Relaxed structures: Ta2W2Mo

Films of Ta2W2Mo with (010) faces were cut to different thicknesses. Each has the bulk's composition, and bare surfaces. Indices refer to the conventional cell of the ordered crystal (Cm). The in-plane lattice was held at the bulk's, and all atoms relaxed.

Ta2W2Mo (Cm), relaxed in PBEsol (Quantum ESPRESSO):
{"group": "Cm", "cell": {"a": 13.121, "b": 4.502, "c": 2.783, "beta": 98.16}, "sites": [["Mo", "2a", 0.1009, 0.5, 0.4061], ["Ta", "2a", 0.0012, 0, 0.0003], ["Ta", "2a", 0.2989, 0.5, 0.2062], ["W", "2a", 0.1992, 0, 0.7886], ["W", "2a", 0.3998, 0, 0.5988]]}

The (010) surface of Ta2W2Mo (Cm), 4.5 Å film, relaxed in r2SCAN (VASP):
10
Lattice="13.0986 0.0032 0 -0.1973 2.7997 0 0 0 15.2491" pbc="T T F"
Ta 6.363 1.425 6.416
Ta 9.033 2.543 6.391
W 3.843 0.247 6.677
Mo 11.811 0.856 6.654
W 1.204 1.935 6.775
W 7.852 0.537 8.474
W 10.294 1.649 8.572
Mo 5.163 2.255 8.595
Ta 13.011 0.027 8.833
Ta 2.582 1.142 8.858

The (010) surface of Ta2W2Mo (Cm), 4.5 Å film, relaxed in PBEsol (Quantum ESPRESSO):
10
Lattice="13.0212 -0.0004 0 -0.1969 2.7759 0 0 0 15.2491" pbc="T T F"
Ta 6.329 1.409 6.423
Ta 8.988 2.512 6.405
W 3.816 0.249 6.671
Mo 11.741 0.843 6.664
W 1.187 1.925 6.771
W 7.796 0.537 8.478
W 10.228 1.637 8.578
Mo 5.132 2.231 8.585
Ta 12.938 0.021 8.826
Ta 2.576 1.124 8.844

The (010) surface of Ta2W2Mo (Cm), 6.7 Å film, relaxed in r2SCAN (VASP):
15
Lattice="13.0986 0.0032 0 -0.1973 2.7997 0 0 0 17.4981" pbc="T T F"
Ta 6.406 1.421 6.487
Ta 9.012 2.554 6.493
W 3.905 0.254 6.567
Mo 11.735 0.84 6.575
W 1.196 1.938 6.551
W 7.823 0.572 8.749
Ta 2.553 1.129 8.749
W 10.352 1.646 8.749
Mo 5.083 2.276 8.749
Ta 12.89 2.787 8.749
W 3.905 0.254 10.932
Mo 11.735 0.84 10.923
W 1.196 1.938 10.948
Ta 6.406 1.421 11.011
Ta 9.012 2.554 11.005

The (010) surface of Ta2W2Mo (Cm), 6.7 Å film, relaxed in PBEsol (Quantum ESPRESSO):
15
Lattice="13.0212 -0.0004 0 -0.1969 2.7759 0 0 0 17.4981" pbc="T T F"
Ta 6.366 1.412 6.508
Ta 8.962 2.522 6.51
W 3.877 0.26 6.577
Mo 11.67 0.821 6.59
W 1.184 1.923 6.559
W 7.776 0.564 8.749
Ta 2.539 1.118 8.749
W 10.291 1.632 8.749
Mo 5.055 2.252 8.749
Ta 12.813 2.761 8.749
W 3.877 0.26 10.921
Mo 11.67 0.821 10.908
W 1.184 1.923 10.939
Ta 6.366 1.412 10.99
Ta 8.962 2.522 10.988

The (010) surface of Ta2W2Mo (Cm), 9.0 Å film, relaxed in r2SCAN (VASP):
20
Lattice="13.0986 0.0032 0 -0.1973 2.7997 0 0 0 19.7472" pbc="T T F"
Ta 6.394 1.408 6.453
Ta 9.016 2.562 6.457
W 3.891 0.238 6.592
Mo 11.75 0.86 6.587
W 1.199 1.939 6.609
W 7.823 0.564 8.669
W 10.368 1.652 8.704
Mo 5.073 2.26 8.718
Ta 2.552 1.133 8.789
Ta 12.891 2.799 8.779
W 3.917 0.251 11.044
Mo 11.721 0.862 11.029
Ta 6.44 1.398 10.968
Ta 9.003 2.535 10.958
W 1.175 1.963 11.079
W 7.847 0.541 13.139
W 10.342 1.639 13.155
Mo 5.103 2.258 13.16
Ta 13.042 0.01 13.294
Ta 2.566 1.161 13.29

The (010) surface of Ta2W2Mo (Cm), 9.0 Å film, relaxed in PBEsol (Quantum ESPRESSO):
20
Lattice="13.0212 -0.0004 0 -0.1969 2.7759 0 0 0 19.7472" pbc="T T F"
Ta 6.354 1.397 6.477
Ta 8.969 2.53 6.48
W 3.864 0.247 6.605
Mo 11.686 0.84 6.607
W 1.185 1.925 6.622
W 7.776 0.556 8.678
W 10.306 1.639 8.716
Mo 5.044 2.237 8.726
Ta 2.537 1.122 8.795
Ta 12.814 2.772 8.788
W 3.894 0.251 11.032
Mo 11.653 0.848 11.021
Ta 6.401 1.385 10.959
Ta 8.95 2.51 10.953
W 1.167 1.944 11.069
W 7.794 0.537 13.125
W 10.276 1.634 13.142
Mo 5.077 2.228 13.14
Ta 12.963 0.009 13.27
Ta 2.556 1.142 13.267
